KSc2FeO6 (R-3)

This crystal was derived from LiLa2FeO6 (R-3) by replacing Li by K, then replacing La by Sc.

Structure relaxed by PBEsol in our DFT code. Also run on that structure: the hybrid HSE06 (VASP) and PBEsol+SOC (VASP).

Computing times, on virtual CPUs of a shared Intel Xeon server
Method | k-points | One run
PBEsol (our DFT code) | 5×5×5 | 1.7 min on 1 CPU
PBEsol+SOC (VASP) | 5×5×5 | not given
r2SCAN (our DFT code) | 5×5×5 | 89 s on 2 CPUs
TPSSh (VASP) | 3×3×3 | not given
HSE06 (VASP) | 3×3×3 | not given
PBEsol+DMFT (w2dynamics) | 8×8×8 | not given
One run is the wall time to compute the 10-atom cell from scratch, at fixed geometry with those k-points, plus any analysis of its bands, orbitals and charges, which differs between methods. DMFT's k-points and times are for primitive cells, which can have fewer atoms, and one run covers its bands and all the iterations of its loop.

Bulk KSc2FeO6 was computed with parallel spins. At its relaxed geometry under PBEsol, the lower of two antiparallel starts ends within 15 meV per magnetic atom, so the true order is left open.

Property | Method and value
Band gap (eV) | PBEsol gives 0.79, HSE06 gives 2.55, PBEsol+SOC gives 0.70
Formation energy (eV/atom) | PBEsol gives −2.351
Spin moment per atom (μB) | PBEsol gives 0.30, HSE06 gives 0.30, PBEsol+SOC gives 0.30
Volume per atom (Å³) | PBEsol gives 12.68
Bulk modulus (GPa) | PBEsol gives 105
Harmonic-mean hole mass (m_e) | PBEsol gives 5.06

In PBEsol the valence edge is mainly O p; the conduction edge is mainly Fe d. In VASP, PBEsol gives a band gap of 0.70 eV. Dynamical mean-field theory (PBEsol+DMFT in w2dynamics; U = 7.2 eV and J = 0.82 eV on Fe d; a static U of 8 eV on O p) describes the paramagnet at 600 K. Such results depend on U and J, and a gap is typically 0.6 eV off. The paramagnet is an insulator, whose states are 13% Fe d just below the gap and 80% just above. It has a gap of about 1.6 eV and unscreened d moments of up to 2.9 μB.

At 0 K, PBEsol finds no imaginary vibration at the zone centre, though the machine-learned potential CHGNet 0.3.0+D3(BJ) finds it unstable, with imaginary vibration in a supercell of 80 atoms (down to 39i cm⁻¹).

The crystal is trigonal (R-3). Its primitive cell in extended XYZ format, in Å:
10
Lattice="2.8141 1.6247 4.623 -2.8141 1.6247 4.623 0 -3.2495 4.623" pbc="T T T"
K 0 0 0
O -0.407 -1.404 8.057
O 0.407 1.404 5.812
O 1.42 0.349 8.057
O -1.42 -0.349 5.812
O -1.013 1.055 8.057
O 1.013 -1.055 5.812
Fe 0 0 6.934
Sc 0 0 4.195
Sc 0 0 9.674